Crystal record: Ba2InSbO6 (P4/mmm)

This crystal was modelled from Ba2InNbO6 (P4/mmm; itself made from SrTiO3 by substitution) by replacing Nb by Sb.

How was it computed?
The geometry is from r2SCAN (our DFT code, 500 eV cutoff) under symmetry constraints. Values from PBEsol (our DFT code) and the machine-learned potential PET-MAD-S 1.6 follow a separate relaxation.

Computing times, on virtual CPUs of a shared Intel Xeon (Granite Rapids) server
Method | k-points | One run
r2SCAN (our DFT code) | 8×8×4 | 42 s on 1 CPU
r2SCAN (VASP) | 8×8×4 | not given
PBEsol (our DFT code) | 8×8×4 | 17 s on 1 CPU
r2SCAN+rVV10 (our DFT code) | 8×8×4 | 41 s on 1 CPU
PET-MAD-S 1.6 | n/a | under 1 s on 1 CPU
One run is the wall time to compute the 10-atom cell from scratch, at fixed geometry with those k-points, plus any analysis of its bands, orbitals and charges, which differs between methods.

What does the calculation predict?
Property | Method and value
Band gap (eV) | r2SCAN gives 0.44, PBEsol gives 0.00
Formation energy (eV/atom) | r2SCAN gives −2.342, PBEsol gives −2.167
Volume per atom (Å³) | r2SCAN gives 14.46, PBEsol gives 14.33, PET-MAD-S 1.6 gives 14.46
Bulk modulus (GPa) | PBEsol gives 134, PET-MAD-S 1.6 gives 133
Harmonic-mean electron mass (m_e) | r2SCAN gives 0.250

In r2SCAN the gap is indirect; the valence edge is mainly O p and In d; the conduction edge is mainly Sb s, In s and O p.

What is known of its stability?
At 0 K, PBEsol finds no imaginary vibration at the zone centre, though PET-MAD-S 1.6 finds it unstable, with imaginary vibration in a supercell of 40 atoms (down to 38i cm⁻¹).

Where are the atoms?
The crystal is tetragonal (P4/mmm). Its primitive cell in extended XYZ format, in Å:
10
Lattice="-4.1424 0 0 0 -4.1424 0 0 0 8.425" pbc="T T T"
O 0 -2.071 0
O -2.071 0 0
O -2.071 -2.071 6.131
O 0 -2.071 4.213
O -2.071 0 4.213
O -2.071 -2.071 2.294
Sb -2.071 -2.071 4.213
In -2.071 -2.071 0
Ba 0 0 6.446
Ba 0 0 1.979